Computed properties of Ca3Pt2Au (P4/mmm)

The starting structure is a calculated one from the Alexandria database (agm003436108).

Structure relaxed by r2SCAN in our DFT code. Relaxed separately: PBEsol (our DFT code).

Computing times, on virtual CPUs of a shared Intel Xeon server
Method | k-points | One run
r2SCAN (our DFT code) | 11×11×4 | 94 s on 1 CPU
PBEsol (our DFT code) | 11×11×4 | 63 s on 1 CPU
SCAN (VASP) | 11×11×4 | not given
HSE06 (our DFT code) | 9×9×3 | 60 s on 4 CPUs
HSEsol+SOC (our DFT code) | 9×9×3 | 3.2 min on 16 CPUs
One run is the wall time to compute the 6-atom cell from scratch, at fixed geometry with those k-points, plus any analysis of its bands, orbitals and charges, which differs between methods.

The plasma energy is the unscreened one, from the bands' slopes on the Fermi surface, which was sampled on a fine grid of its own, and not on the k-mesh. It is not the plasmon's energy, which is shifted by transitions between bands. Among metals that have been measured, Drude fits to optical data mostly come within 10% of such values for simple and noble metals. They are up to about 40% lower for transition metals and their compounds, and lower still for strongly correlated ones. The mean over directions is a root mean square. Spin-orbit coupling can matter with Au and Pt: in tests on metals with 5d elements, it lowered the plasma energy by 5% typically and 17% at most. The resistivity is only the part that phonons cause in a perfect, ordered crystal, by the Boltzmann equation with harmonic phonons and no thermal expansion. In tests, half of 74 compounds measured 1.1 to 2 times r2SCAN's value, or 1.2 to 2.1 times PBEsol's, in part from their defects. A quarter measured more, carbides often several times as much, and a few about a third less than was computed. Spin-orbit coupling is left out, and can matter with Au or Pt: in tests with Ta, W, Re, Ir and Pt, leaving it out put the resistivity 4 to 36% low. The mean over directions is the inverse of the mean conductivity, and is near a polycrystal's value.

The crystal is tetragonal, P4/mmm (No. 123), with a = 3.502 Å, c = 10.651 Å. Its sites are Ca 1a (0, 0, 0), 2g (0, 0, 0.3192); Pt 2h (1/2, 1/2, 0.1625); Au 1d (1/2, 1/2, 1/2).

At 0 K, r2SCAN finds no imaginary vibration in a supercell of 192 atoms.

Property | r2SCAN | PBEsol
Formation energy (eV/atom) | −0.914 | −0.797
Volume per atom (Å³) | 21.77 | 21.10
Resistivity from phonons at 300 K (mean over directions), in μΩ cm | 11.7 | 12.4
Drude plasma energy (mean over directions), in eV | 5.22 | 5.22

It has no band gap in r2SCAN. It has none in HSE06 or HSEsol+SOC either.